Crystal record: Sc5Ag4In (P4/mmm)

The starting structure is a calculated one from the Alexandria database (agm003643534).

Method
Structure relaxed by r2SCAN in the program VASP. Also run on that structure: the hybrid HSE06 (VASP). Relaxed separately: PBEsol (GPAW) and the machine-learned potential SevenNet-l3i5.

Computing times, on virtual CPUs of a shared AMD EPYC server
Method | k-points | One run
r2SCAN (VASP) | 9×9×2 | not given
r2SCAN (GPAW) | 9×9×2 | 4.6 min on 8 CPUs
PBEsol (GPAW) | 9×9×2 | 2.4 min on 6 CPUs
TPSS (VASP) | 9×9×2 | not given
HSE06 (VASP) | 10×10×2 | not given
SevenNet-l3i5 | n/a | under 1 s on 1 CPU
One run is the wall time to compute the 10-atom cell from scratch, at fixed geometry with those k-points, plus any analysis of its bands, orbitals and charges, which differs between methods. HSE06 (VASP) takes its exact exchange from every second k-point along each axis.

HSE06 tends to make a metal's bands too wide and its moments too large, so a GGA is often nearer to measurement. The density of states is a broadened average over interpolated bands, and can be 20% or more from the value at the Fermi level itself. The k-mesh alone can make changes of about 3% in the density of states, so its trend here is hardly resolved.

Properties
Method | Formation energy (eV/atom) | Volume per atom (Å³) | Bulk modulus (GPa) | Density of states at E_F (states/eV per atom)
r2SCAN | −0.344 | 20.50 | n/a | 0.72
HSE06 | n/a | n/a | n/a | 0.49
PBEsol | −0.358 | 19.79 | n/a | 0.85
SevenNet-l3i5 | −0.313 | 20.95 | 68 | n/a

It has no band gap in r2SCAN, and the states at the Fermi level are mainly Sc d. It has none in HSE06 either.

Stability
At 0 K, SevenNet-l3i5 finds no imaginary vibration in a supercell of 40 atoms.

Structure
The crystal is tetragonal (P4/mmm). Its primitive cell in fractional coordinates:
a, b, c = 3.434, 3.434, 17.387 Å; α, β, γ = 90°, 90°, 90°
Sc 0 0 0
Sc 0 0 0.1953
Sc 0 0 0.8047
Sc 0 0 0.3894
Sc 0 0 0.6106
Ag 0.5 0.5 0.0968
Ag 0.5 0.5 0.9032
Ag 0.5 0.5 0.2931
Ag 0.5 0.5 0.7069
In 0.5 0.5 0.5